Relaxed structures: Ti4ZnGeC2

Biaxial strain was applied to Ti4ZnGeC2 in the (10-10) plane. Positive strain is tensile. Indices refer to the conventional cell of the ordered crystal (P-6m2). The atoms and the rest of the lattice relaxed, so that the only stress is the imposed one.

Ti4ZnGeC2 (P-6m2), -1% biaxial strain in the (10-10) plane, relaxed in PBE (Quantum ESPRESSO):
{"group": "Amm2", "cell": {"a": 13.219, "b": 3.044, "c": 5.353}, "sites": [["C", "4c", 0.2461, 0, 0.6665], ["Ge", "2a", 0, 0, 0.331], ["Ti", "4c", 0.1585, 0, 0.9995], ["Ti", "4c", 0.3318, 0, 0.3337], ["Zn", "2b", 0.5, 0, 0.0031]]}

Ti4ZnGeC2 (P-6m2), +1% biaxial strain in the (10-10) plane, relaxed in PBE (Quantum ESPRESSO):
{"group": "Amm2", "cell": {"a": 13.486, "b": 3.106, "c": 5.3}, "sites": [["C", "4c", 0.245, 0, 0.6669], ["Ge", "2a", 0, 0, 0.3354], ["Ti", "4c", 0.1588, 0, 0.0005], ["Ti", "4c", 0.3294, 0, 0.3331], ["Zn", "2b", 0.5, 0, 0.997]]}

Ti4ZnGeC2 (P-6m2), +2% biaxial strain in the (10-10) plane, relaxed in PBE (Quantum ESPRESSO):
{"group": "Amm2", "cell": {"a": 13.619, "b": 3.136, "c": 5.276}, "sites": [["C", "4c", 0.2445, 0, 0.3329], ["Ge", "2a", 0, 0, 0.6627], ["Ti", "4c", 0.1589, 0, 0.9989], ["Ti", "4c", 0.3282, 0, 0.6671], ["Zn", "2b", 0.5, 0, 0.0061]]}

Ti4ZnGeC2 (P-6m2), +2% biaxial strain in the (10-10) plane, other dimensions held, relaxed in PBE (Quantum ESPRESSO):
{"group": "Amm2", "cell": {"a": 13.619, "b": 3.136, "c": 5.326}, "sites": [["C", "4c", 0.2444, 0, 0.3331], ["Ge", "2a", 0, 0, 0.6642], ["Ti", "4c", 0.1589, 0, 0.9993], ["Ti", "4c", 0.3278, 0, 0.6669], ["Zn", "2b", 0.5, 0, 0.0038]]}
